Relaxed structures: V4Fe4Ir5

Films of V4Fe4Ir5 with (100) faces were cut to different thicknesses. Each has the bulk's composition, and bare surfaces. Indices refer to the conventional cell of the ordered crystal (I4/m). The in-plane lattice was held at the bulk's, and all atoms relaxed.

V4Fe4Ir5 (I4/m), relaxed in r2SCAN:
{"group": "I4/m", "cell": {"a": 9.455, "c": 3.692}, "sites": [["Fe", "8h", 0.0687, 0.5986, 0], ["Ir", "2a", 0, 0, 0], ["Ir", "8h", 0.0474, 0.7971, 0.5], ["V", "8h", 0.1343, 0.2414, 0]]}

The (100) surface of V4Fe4Ir5 (I4/m), 4.7 Å film, spin-polarized, relaxed in PBEsol (doubtful):
13
Lattice="3.6681 0 0 0 9.424 0 0 0 17.5287" pbc="T T F"
V 1.834 5.631 6.476
Ir 0 4.092 6.95
Fe 1.834 8.456 7.7
V 1.834 2.219 7.797
Ir 0 6.603 7.914
Fe 0 0.833 8.027
Ir 1.834 4.712 8.764
Fe 0 8.591 9.502
Ir 0 2.821 9.614
V 1.834 7.205 9.732
Fe 1.834 0.968 9.828
Ir 0 5.332 10.579
V 1.834 3.793 11.053

The (100) surface of V4Fe4Ir5 (I4/m), 4.7 Å film, spin-polarized, relaxed in r2SCAN (doubtful):
13
Lattice="3.692 0 0 0 9.4552 0 0 0 17.5287" pbc="T T F"
V 1.846 5.634 6.458
Ir 0 4.216 6.939
V 1.846 2.31 7.542
Fe 0 0.725 7.837
Fe 1.846 8.426 7.765
Ir 0 6.711 7.999
Ir 1.846 4.728 8.764
Ir 0 2.745 9.529
Fe 0 8.731 9.692
Fe 1.846 1.029 9.764
V 1.846 7.145 9.987
Ir 0 5.24 10.589
V 1.846 3.822 11.071

The (100) surface of V4Fe4Ir5 (I4/m), 9.4 Å film, spin-polarized, relaxed in PBEsol (doubtful):
26
Lattice="3.6681 0 0 0 9.424 0 0 0 22.2404" pbc="T T F"
V 1.834 5.97 6.601
Ir 0 4.388 6.81
V 1.834 2.29 7.514
Fe 0 0.636 7.895
Fe 1.834 8.487 8.121
Ir 0 6.725 8.168
Ir 1.834 4.704 8.675
Ir 0 2.798 9.145
Fe 1.834 0.999 9.586
Fe 0 8.654 9.874
V 1.834 6.959 10.071
Ir 0 5.145 10.587
V 1.834 3.41 11.015
V 0 1.302 11.225
Ir 1.834 8.991 11.653
V 0 7.177 12.169
Fe 1.834 5.482 12.366
Fe 0 3.713 12.654
Ir 1.834 1.914 13.095
Ir 0 0.008 13.565
Fe 0 5.649 14.12
Ir 1.834 7.411 14.072
Fe 1.834 4.076 14.345
V 0 2.422 14.726
Ir 1.834 0.324 15.431
V 0 8.167 15.639

The (100) surface of V4Fe4Ir5 (I4/m), 9.4 Å film, spin-polarized, relaxed in r2SCAN (doubtful):
26
Lattice="3.692 0 0 0 9.4552 0 0 0 22.2404" pbc="T T F"
V 1.846 5.939 6.45
Ir 0 4.178 6.806
V 1.846 2.552 7.191
Fe 0 0.525 7.822
Fe 1.846 8.34 7.783
Ir 0 6.659 8.059
Ir 1.846 4.713 8.638
Ir 0 2.792 9.236
Fe 1.846 0.926 9.468
Fe 0 8.61 9.82
V 1.846 7.001 9.971
Ir 0 5.204 10.55
V 1.846 3.432 10.953
V 0 1.295 11.287
Ir 1.846 8.979 11.69
V 0 7.182 12.27
Fe 1.846 5.573 12.421
Fe 0 3.802 12.773
Ir 1.846 1.936 13.004
Ir 0 0.015 13.603
Ir 1.846 7.524 14.181
Fe 1.846 4.203 14.419
Fe 0 5.842 14.458
V 0 2.176 15.05
Ir 1.846 0.55 15.435
V 0 8.244 15.79
